Crystal record: La3Pt4Ge2 (C2/m)

The starting structure is a calculated one from the Alexandria database (agm005595629).

How was it computed?
Our DFT code relaxed the cell in r2SCAN, with our DFT code's soft PAW datasets, plane waves to 500 eV, Gaussian smearing of 0.1 eV. That geometry also served for the hybrid HSE06 (our DFT code). A copy was also relaxed with PBEsol (our DFT code).

Computing times, on virtual CPUs of a shared AMD EPYC server
Method | k-points | One run
r2SCAN (our DFT code) | 8×8×4 | 2 min on 1 CPU
r2SCAN (VASP) | 8×8×4 | not given
PBEsol (our DFT code) | 8×8×4 | 82 s on 1 CPU
r2SCAN+SOC (our DFT code) | 8×8×4 | 76 s on 4 CPUs
HSE06 (our DFT code) | 8×8×4 | 61 s on 8 CPUs
One run is the wall time to compute the 9-atom cell from scratch, at fixed geometry with those k-points, plus any analysis of its bands, orbitals and charges, which differs between methods.

HSE06 tends to make a metal's bands too wide and its moments too large, so a GGA is often nearer to measurement. The density of states is a broadened average over interpolated bands, and can be 20% or more from the value at the Fermi level itself.

Where are the atoms?
data_La3Pt4Ge2
_symmetry_space_group_name_H-M 'C2/m'
_symmetry_Int_Tables_number 12
_cell_length_a 11.31
_cell_length_b 4.337
_cell_length_c 8.703
_cell_angle_alpha 90
_cell_angle_beta 105.19
_cell_angle_gamma 90
loop_
_atom_site_label
_atom_site_fract_x
_atom_site_fract_y
_atom_site_fract_z
Ge1 0.6095 0 0.2859
La1 0 0 0
La2 0.3337 0 0.3274
Pt1 0.0566 0 0.3816
Pt2 0.7144 0 0.0694

What does the calculation predict?
Property | Method and value
Formation energy (eV/atom) | r2SCAN gives −1.167, PBEsol gives −1.035
Volume per atom (Å³) | r2SCAN gives 22.89, PBEsol gives 22.07
Bulk modulus (GPa) | PBEsol gives 104
Density of states at E_F (states/eV per atom) | r2SCAN gives 0.59, HSE06 gives 0.48, PBEsol gives 0.67
Shear modulus (GPa) | PBEsol gives 26
Debye temperature from elasticity (K) | PBEsol gives 181

It has no band gap in r2SCAN. It has none in HSE06 either. LDA in the program GPAW has no result, as it didn't converge within the allowed steps.

What is known of its stability?
At 0 K, PBEsol finds no imaginary vibration at the zone centre, though the machine-learned potential MACE-MPA-0 finds a vibration that is very soft or unstable.